Relaxed structures: CdZnO2

In CdZnO2, every Zn atom was replaced by Cu, Sn or Hg. Each began in the structure of CdZnO2, and the atoms and the lattice relaxed within its symmetry.

CdZnO2 (I-42d), relaxed in r2SCAN (VASP):
{"group": "I-42d", "cell": {"a": 4.884, "c": 9.366}, "sites": [["Cd", "4a", 0, 0, 0], ["O", "8d", 0.2093, 0.75, 0.625], ["Zn", "4b", 0, 0, 0.5]]}

CdZnO2 (I-42d), relaxed in PBEsol (VASP):
{"group": "I-42d", "cell": {"a": 4.864, "c": 9.375}, "sites": [["Cd", "4a", 0, 0, 0], ["O", "8d", 0.2101, 0.75, 0.625], ["Zn", "4b", 0, 0, 0.5]]}

CdCuO2 (I-42d), spin-polarized, unstable to distortion according to a learned potential, relaxed in PBEsol (VASP):
{"group": "I-42d", "cell": {"a": 4.763, "c": 9.559}, "sites": [["Cd", "4a", 0, 0, 0], ["Cu", "4b", 0, 0, 0.5], ["O", "8d", 0.2017, 0.75, 0.625]]}

CdSnO2 (I-42d), unstable to distortion according to a learned potential, relaxed in r2SCAN (VASP):
{"group": "I-42d", "cell": {"a": 5.161, "c": 10.687}, "sites": [["Cd", "4a", 0, 0, 0], ["O", "8d", 0.2416, 0.75, 0.125], ["Sn", "4b", 0, 0, 0.5]]}

CdSnO2 (I-42d), unstable to distortion according to a learned potential, relaxed in PBEsol (VASP):
{"group": "I-42d", "cell": {"a": 5.126, "c": 10.641}, "sites": [["Cd", "4a", 0, 0, 0], ["O", "8d", 0.2446, 0.75, 0.125], ["Sn", "4b", 0, 0, 0.5]]}

CdHgO2 (I-42d), relaxed in r2SCAN (VASP):
{"group": "I-42d", "cell": {"a": 5.163, "c": 10.343}, "sites": [["Cd", "4a", 0, 0, 0], ["Hg", "4b", 0, 0, 0.5], ["O", "8d", 0.2375, 0.75, 0.125]]}

CdHgO2 (I-42d), relaxed in PBEsol (VASP):
{"group": "I-42d", "cell": {"a": 5.14, "c": 10.302}, "sites": [["Cd", "4a", 0, 0, 0], ["Hg", "4b", 0, 0, 0.5], ["O", "8d", 0.2379, 0.75, 0.125]]}

CdSnO2 (I-42d), held on the lattice of CdZnO2, relaxed in r2SCAN (VASP):
{"group": "I-42d", "cell": {"a": 4.885, "c": 9.362}, "sites": [["Cd", "4a", 0, 0, 0], ["O", "8d", 0.2438, 0.75, 0.625], ["Sn", "4b", 0, 0, 0.5]]}

CdSnO2 (I-42d), held on the lattice of CdZnO2, relaxed in PBEsol (VASP):
{"group": "I-42d", "cell": {"a": 4.864, "c": 9.375}, "sites": [["Cd", "4a", 0, 0, 0], ["O", "8d", 0.2446, 0.75, 0.625], ["Sn", "4b", 0, 0, 0.5]]}
